Relaxed structures from a DFT study of Na on Zr's site in Pb2ZrTiO6 (R3m)

They can include metastable forms and reference structures, such as a clean host or a free molecule. Learned potentials proposed many of the starting structures, and made any amorphous part.

A periodic cell (1 Na, 36 O, 12 Pb, 6 Ti and 5 Zr atoms, charge -1), relaxed in DD-RSH-CAM:
60
Lattice="5.7339 -6.621 -4.7477 -2.867 8.2762 -4.7477 5.7339 6.621 4.7477" pbc="T T T"
O 3.96 2.514 -7.571
Pb 2.994 4.778 -7.172
Ti 2.89 1.666 -6.279
O 4.4 1.013 -5.365
O 2.616 3.307 -5.361
O 7.215 5.87 -5.269
O 1.442 5.963 -5.306
O 5.572 -1.654 -5.173
O 4.375 5.657 -5.21
Pb 2.876 -1.558 -4.771
Pb 5.687 3.306 -4.738
Pb 2.788 8.347 -4.675
Zr 2.739 4.976 -3.852
Zr 5.765 0.083 -3.848
Zr 8.591 4.926 -3.821
O 0.792 1.607 -2.965
O 3.203 -3.15 -2.895
O 3.928 -0.189 -2.934
O 6.024 1.83 -2.921
O 3.888 3.51 -2.928
O 6.893 4.271 -2.878
O 1.108 4.36 -2.894
O 8.743 6.664 -2.892
O 7.143 -0.864 -2.773
O 3.059 6.602 -2.766
O 1.6 8.818 -2.762
O 7.097 8.903 -2.823
O 4.221 9.163 -2.842
Pb 0.056 6.983 -2.488
Pb 8.675 1.44 -2.412
Pb 5.763 6.75 -2.447
Pb 2.612 11.509 -2.402
Pb 2.851 1.655 -2.102
Ti 2.767 -1.769 -1.504
Ti 5.837 3.252 -1.481
Ti -0.018 3.494 -1.457
Ti 2.869 8.274 -1.452
Ti 8.571 -1.706 -1.409
O 2.548 -0.047 -0.729
O 4.461 2.209 -0.718
O 1.56 2.767 -0.722
O 7.273 7.18 -0.653
O 10.21 2.353 -0.589
O 5.516 4.875 -0.579
O 4.369 12.244 -0.553
O 8.501 0.043 -0.528
O 7.22 2.628 -0.51
O 1.507 7.36 -0.522
O 4.444 7.597 -0.492
O 2.74 9.904 -0.526
Pb 0.115 0.058 -0.01
Pb 5.747 9.874 -0.017
Pb 2.865 4.871 0.067
Zr 5.804 6.528 0.83
Na 2.871 1.695 0.936
Zr 8.634 1.666 0.884
O 7.137 5.37 1.789
O 4.225 6.014 1.944
O 4.295 10.466 1.891
O 3.019 3.639 1.99

A periodic cell (36 O, 12 Pb, 6 Ti and 6 Zr atoms), relaxed in HSE06:
60
Lattice="5.7339 -6.621 -4.7477 -2.867 8.2762 -4.7477 5.7339 6.621 4.7477" pbc="T T T"
O 4.156 2.448 -7.612
Ti 2.917 1.651 -6.223
O 5.712 -1.69 -5.309
O 4.245 0.814 -5.286
O 2.805 3.281 -5.304
O 1.369 5.777 -5.28
O 4.263 5.769 -5.308
O 7.111 5.759 -5.293
Pb 5.727 -6.555 -4.751
Pb 5.825 3.309 -4.766
Pb 2.869 -1.606 -4.737
Pb 0.052 3.354 -4.747
Zr 5.751 -0.013 -3.867
Zr 2.908 4.942 -3.865
Zr 8.618 4.985 -3.867
O 4.18 -0.878 -2.871
O 7.22 -0.929 -2.864
O 5.664 1.714 -2.872
O 7.085 4.029 -2.868
O 1.314 4.094 -2.864
O 2.764 6.675 -2.866
O 8.516 6.699 -2.857
O 1.455 8.986 -2.852
O 4.196 8.995 -2.863
O 7.161 8.98 -2.866
O 4.35 4.036 -2.838
Pb 0.202 6.629 -2.459
Pb 5.861 6.764 -2.455
Pb 5.877 -3.289 -2.441
Pb 3.009 1.656 -2.437
Pb 8.653 1.802 -2.424
Ti 2.89 -1.666 -1.467
Ti 8.614 -1.637 -1.475
Ti 0.037 3.308 -1.474
Ti 5.737 3.337 -1.481
Ti 2.892 8.303 -1.475
O 2.824 -0.028 -0.567
O 4.284 2.443 -0.555
O 7.137 2.444 -0.568
O 10.028 2.433 -0.552
O 1.409 7.418 -0.561
O 7.145 7.412 -0.559
O 4.268 12.387 -0.564
O 8.567 -0.056 -0.54
O 1.389 2.466 -0.544
O 5.705 4.906 -0.537
O 4.25 7.413 -0.544
O 2.804 9.874 -0.536
Pb 5.759 0.009 -0.002
Pb 2.905 4.984 -0.003
Zr 2.881 1.644 0.881
Zr 8.583 1.681 0.884
Zr 5.73 6.652 0.872
O 2.781 3.37 1.885
O 8.539 3.391 1.892
O 4.229 5.661 1.893
O 7.173 5.672 1.877
O 5.704 8.356 1.885
O 4.32 10.64 1.882
Pb 5.795 3.499 2.286

A periodic cell (36 O, 12 Pb, 6 Ti and 6 Zr atoms), relaxed in DD-RSH-CAM:
60
Lattice="5.7339 -6.621 -4.7477 -2.867 8.2762 -4.7477 5.7339 6.621 4.7477" pbc="T T T"
Pb 2.859 1.696 -9.46
O 4.176 2.446 -7.618
Ti 2.915 1.641 -6.219
O 5.759 -1.676 -5.313
O 4.271 0.833 -5.295
O 2.85 3.303 -5.333
O 1.401 5.806 -5.302
O 4.291 5.787 -5.315
O 7.158 5.807 -5.327
Pb 2.823 -1.606 -4.71
Pb 0.027 3.33 -4.704
Pb 5.797 3.286 -4.712
Pb 2.893 8.264 -4.716
Zr 5.74 -0.014 -3.856
Zr 2.908 4.938 -3.85
Zr 8.617 4.99 -3.847
O 7.229 -0.914 -2.866
O 4.177 -0.85 -2.866
O 5.72 1.733 -2.884
O 4.375 4.045 -2.853
O 1.325 4.106 -2.879
O 7.087 4.063 -2.875
O 2.794 6.688 -2.884
O 8.541 6.722 -2.858
O 1.484 9.009 -2.859
O 4.2 9.017 -2.876
O 7.184 9.011 -2.878
Pb 5.844 -3.326 -2.387
Pb 2.954 1.631 -2.386
Pb 8.608 1.766 -2.377
Pb 0.19 6.615 -2.41
Pb 5.817 6.754 -2.403
Ti 2.899 -1.673 -1.473
Ti 8.599 -1.62 -1.472
Ti 0.016 3.311 -1.466
Ti 5.731 3.351 -1.471
Ti 2.891 8.32 -1.469
O 2.852 -0.005 -0.582
O 8.573 -0.025 -0.569
O 1.407 2.48 -0.564
O 4.299 2.472 -0.565
O 7.166 2.494 -0.577
O 10.036 2.468 -0.558
O 5.74 4.942 -0.565
O 1.43 7.446 -0.568
O 7.164 7.434 -0.563
O 4.295 7.465 -0.576
O 2.842 9.907 -0.551
O 4.289 12.415 -0.564
Pb 2.849 4.94 0.038
Zr 2.882 1.633 0.892
Zr 8.587 1.69 0.899
Zr 5.708 6.652 0.887
O 2.81 3.384 1.859
O 8.576 3.415 1.89
O 4.213 5.699 1.874
O 7.186 5.697 1.862
O 5.71 8.377 1.878
O 4.346 10.675 1.888
Pb 5.747 3.477 2.358

A periodic cell (1 Na, 36 O, 12 Pb, 6 Ti and 5 Zr atoms, charge -2, net moment 1 μB), relaxed in HSE06:
60
Lattice="5.7339 -6.621 -4.7477 -2.867 8.2762 -4.7477 5.7339 6.621 4.7477" pbc="T T T"
O 4.027 2.473 -7.542
Ti 2.913 1.696 -6.24
O 5.682 -1.647 -5.328
O 4.313 0.837 -5.32
O 2.834 3.298 -5.256
O 1.337 5.768 -5.259
O 4.234 5.856 -5.284
O 7.094 5.817 -5.246
Pb 0.077 3.339 -4.75
Pb 5.762 3.318 -4.728
Zr 5.709 -0.02 -3.87
Zr 2.869 4.994 -3.899
Zr 8.617 4.986 -3.912
O 4.147 -0.89 -2.879
O 5.742 1.761 -2.917
O 1.339 4.125 -2.87
O 4.389 4.137 -2.914
O 7.096 4.085 -2.919
O 8.61 6.676 -2.855
O 2.772 6.782 -2.897
O 4.186 9.096 -2.913
O 7.176 -0.832 -2.841
O 1.54 8.767 -2.793
O 7.124 8.972 -2.76
Pb 6.129 -3.442 -2.529
Pb 8.527 1.628 -2.41
Pb 0.027 6.66 -2.406
Pb 5.918 6.683 -2.431
Pb 2.859 1.691 -2.249
Ti 2.937 -1.688 -1.523
Ti 8.657 -1.69 -1.493
Ti -0.044 3.328 -1.513
Ti 5.722 3.34 -1.507
Ti 2.898 8.219 -1.425
O 4.332 2.552 -0.664
O 2.683 -0.103 -0.646
O 8.458 0.044 -0.569
O 1.309 2.515 -0.61
O 7.136 2.484 -0.59
O 10 2.484 -0.576
O 5.743 4.962 -0.576
O 4.346 7.432 -0.595
O 2.802 9.887 -0.607
O 4.248 12.346 -0.629
O 1.479 7.377 -0.508
O 7.184 7.367 -0.545
Pb 5.922 0.042 -0.086
Pb 0.332 0.094 -0.044
Pb 8.53 5.004 -0.03
Pb 2.861 4.798 0.063
Na 2.935 1.636 0.86
Zr 8.678 1.623 0.869
Zr 5.708 6.63 0.871
O 8.46 3.377 1.848
O 7.148 5.64 1.831
O 4.375 10.697 1.82
O 4.164 5.77 1.893
O 5.725 8.372 1.86
O 2.707 3.522 1.989
Pb 5.989 3.299 2.232

A periodic cell (1 Na, 36 O, 12 Pb, 6 Ti and 5 Zr atoms, charge -1), relaxed in HSE06:
60
Lattice="5.7339 -6.621 -4.7477 -2.867 8.2762 -4.7477 5.7339 6.621 4.7477" pbc="T T T"
O 4.125 2.217 -7.43
Ti 2.853 1.683 -6.165
O 7.076 5.581 -5.461
O 4.374 5.599 -5.407
O 1.472 5.779 -5.314
O 5.678 -1.698 -5.235
O 4.212 0.733 -5.168
O 2.755 3.227 -5.204
Pb 5.676 3.516 -4.856
Pb 2.954 -1.524 -4.791
Pb 0.059 3.266 -4.743
Pb 5.803 -6.383 -4.636
Zr 2.858 4.971 -3.864
Zr 8.622 5.046 -3.931
Zr 5.756 0.068 -3.812
O 7.091 3.979 -2.957
O 7.263 -1.123 -2.884
O 4.305 -1.014 -2.854
O 1.31 4.069 -2.859
O 4.395 4.068 -2.897
O 2.874 6.649 -2.835
O 8.406 6.625 -2.804
O 4.22 9.049 -2.801
O 7.19 9.044 -2.839
O 5.642 1.651 -2.652
O 1.523 8.912 -2.721
Pb 5.588 -3.114 -2.48
Pb 8.794 1.933 -2.524
Pb 5.755 6.756 -2.414
Pb 0.01 6.993 -2.438
Pb 2.784 1.69 -2.263
Ti 5.904 3.38 -1.597
Ti 2.845 -1.663 -1.475
Ti 8.573 -1.494 -1.461
Ti 0.003 3.398 -1.453
Ti 2.859 8.354 -1.487
O 2.967 -0.076 -0.615
O 1.3 2.446 -0.612
O 10.022 2.428 -0.552
O 7.213 2.551 -0.553
O 5.776 4.958 -0.628
O 8.581 -0.081 -0.454
O 4.395 2.493 -0.507
O 4.24 7.326 -0.525
O 1.412 7.428 -0.463
O 7.068 7.424 -0.528
O 2.914 9.867 -0.491
O 4.337 12.44 -0.462
Pb 2.854 5.178 -0.249
Pb 5.437 0.108 0.048
O 3.977 3.28 0.618
Na 2.712 1.626 0.946
Zr 8.556 1.697 0.89
Zr 5.713 6.572 0.887
O 5.635 8.322 1.841
O 8.636 3.378 1.924
O 4.19 5.612 1.912
O 7.264 5.724 1.895
O 4.244 10.62 1.912
Pb 5.731 3.352 2.228

A periodic cell (1 Na, 36 O, 12 Pb, 6 Ti and 5 Zr atoms, charge -2, net moment 1 μB), relaxed in DD-RSH-CAM:
60
Lattice="5.7339 -6.621 -4.7477 -2.867 8.2762 -4.7477 5.7339 6.621 4.7477" pbc="T T T"
O 4.018 2.473 -7.534
Ti 2.905 1.696 -6.238
O 5.679 -1.645 -5.344
O 4.3 0.829 -5.331
O 2.836 3.294 -5.265
O 1.347 5.774 -5.269
O 7.104 5.817 -5.263
O 4.246 5.853 -5.286
Pb 0.077 3.337 -4.734
Pb 5.753 3.315 -4.711
Zr 5.702 -0.017 -3.864
Zr 2.869 4.999 -3.889
Zr 8.615 4.984 -3.914
O 4.142 -0.898 -2.884
O 5.742 1.763 -2.929
O 1.326 4.131 -2.88
O 4.391 4.132 -2.923
O 7.088 4.092 -2.93
O 8.609 6.672 -2.871
O 2.785 6.772 -2.896
O 4.196 9.082 -2.926
O 7.17 -0.825 -2.849
O 1.54 8.844 -2.767
O 7.129 8.973 -2.773
Pb 6.14 -3.445 -2.51
Pb 8.533 1.638 -2.393
Pb 0.032 6.645 -2.374
Pb 5.917 6.674 -2.412
Pb 2.869 1.683 -2.226
Ti 2.945 -1.698 -1.522
Ti 8.66 -1.685 -1.488
Ti -0.052 3.329 -1.52
Ti 5.722 3.34 -1.513
Ti 2.903 8.205 -1.423
O 2.686 -0.112 -0.656
O 4.337 2.553 -0.675
O 8.465 0.043 -0.579
O 1.3 2.514 -0.632
O 7.134 2.484 -0.61
O 9.993 2.487 -0.585
O 5.744 4.962 -0.589
O 4.335 7.417 -0.597
O 7.173 7.371 -0.558
O 2.821 9.869 -0.616
O 4.255 12.342 -0.635
O 1.471 7.368 -0.53
Pb 5.927 0.04 -0.046
Pb 0.344 0.091 -0.016
Pb 8.532 5.002 -0.008
Pb 2.863 4.808 0.098
Zr 8.685 1.621 0.873
Na 2.92 1.654 0.859
Zr 5.705 6.632 0.874
O 8.455 3.376 1.846
O 7.144 5.636 1.82
O 5.713 8.378 1.844
O 4.374 10.703 1.817
O 4.164 5.769 1.89
O 2.697 3.537 1.994
Pb 6 3.298 2.253

A periodic cell (1 Na, 36 O, 12 Pb, 6 Ti and 5 Zr atoms, charge -1), relaxed in DD-RSH-CAM:
60
Lattice="5.7339 -6.621 -4.7477 -2.867 8.2762 -4.7477 5.7339 6.621 4.7477" pbc="T T T"
Pb 2.919 1.857 -9.335
O 4.113 2.213 -7.42
Ti 2.855 1.691 -6.151
O 7.072 5.602 -5.468
O 4.376 5.63 -5.408
O 1.475 5.778 -5.324
O 5.677 -1.7 -5.238
O 4.216 0.734 -5.176
O 2.773 3.225 -5.199
Pb 2.975 -1.526 -4.77
Pb 5.665 3.538 -4.832
Pb 0.05 3.257 -4.717
Pb 2.559 8.36 -4.678
Zr 2.844 4.966 -3.854
Zr 8.629 5.03 -3.932
Zr 5.763 0.082 -3.815
O 7.269 -1.101 -2.876
O 4.316 -1.01 -2.862
O 7.093 4.002 -2.948
O 1.3 4.073 -2.864
O 4.406 4.09 -2.908
O 8.411 6.63 -2.839
O 2.867 6.653 -2.848
O 7.182 9.042 -2.835
O 4.216 9.051 -2.803
O 5.673 1.68 -2.689
O 1.533 8.902 -2.723
Pb 5.6 -3.082 -2.462
Pb 8.781 1.936 -2.48
Pb 5.771 6.75 -2.397
Pb 0.013 7.004 -2.413
Pb 2.755 1.661 -2.228
Ti 5.902 3.382 -1.598
Ti 2.834 -1.681 -1.481
Ti 8.573 -1.48 -1.454
Ti 2.865 8.346 -1.487
Ti -0.001 3.401 -1.447
O 2.966 -0.095 -0.624
O 1.3 2.456 -0.627
O 10.015 2.452 -0.559
O 7.216 2.558 -0.564
O 5.764 4.955 -0.63
O 8.6 -0.058 -0.467
O 4.402 2.492 -0.533
O 4.247 7.331 -0.535
O 1.419 7.419 -0.478
O 7.078 7.413 -0.535
O 2.902 9.869 -0.506
O 4.338 12.427 -0.477
Pb 2.872 5.172 -0.218
O 3.973 3.246 0.595
Na 2.704 1.603 0.939
Zr 8.548 1.698 0.9
Zr 5.72 6.565 0.887
O 5.645 8.313 1.83
O 8.64 3.387 1.916
O 4.184 5.601 1.893
O 7.269 5.723 1.894
O 4.253 10.611 1.899
Pb 5.694 3.34 2.234
